Crystal record: Co4Cu3 (P3m1)

The starting structure is that of Co (P6_3/mmc), with 3/7 of the Co replaced by Cu in one ordered arrangement.

PBEsol: plane-wave DFT, gave the structure
MACE-MPA-0: machine-learned potential, relaxed for itself
r2SCAN: meta-GGA DFT, at the PBEsol geometry

Computing times, on virtual CPUs of a shared Intel Xeon (Granite Rapids) server
Method | k-points | One run
PBEsol | 14×14×1 | 70 s on 8 CPUs
r2SCAN | 14×14×1 | 2.7 min on 4 CPUs
MACE-MPA-0 | n/a | under 1 s on 1 CPU
One run is the wall time to compute the 14-atom cell from scratch, at fixed geometry with those k-points, plus any analysis of its bands, orbitals and charges, which differs between methods.

The density of states is a broadened average over interpolated bands, and can be 20% or more from the value at the Fermi level itself. The spins were started parallel, and another order may lie lower.

Property | Method and value
Formation energy (eV/atom) | PBEsol gives 0.077, MACE-MPA-0 gives 0.074
Bulk modulus (GPa) | MACE-MPA-0 gives 163
Density of states within 0.4 eV of E_F (states/eV per atom) | PBEsol gives 0.80, r2SCAN gives 0.59

At 0 K, MACE-MPA-0 finds no imaginary vibration at the zone centre. In PBEsol it is unstable against its elements.

The crystal is trigonal (P3m1). Its primitive cell in POSCAR format:
Co4Cu3
1.0
2.4702 0 0
-1.2351 2.1392 0
0 0 28.5646
Co Cu
8 6
Direct
0.6667 0.3333 0.1075
0.3333 0.6667 0.1745
0.3333 0.6667 0.3202
0.6667 0.3333 0.5392
0.3333 0.6667 0.6061
0.6667 0.3333 0.8252
0.3333 0.6667 0.8933
0.6667 0.3333 0.9615
0.3333 0.6667 0.0344
0.6667 0.3333 0.2477
0.6667 0.3333 0.3926
0.3333 0.6667 0.4661
0.6667 0.3333 0.6791
0.3333 0.6667 0.7526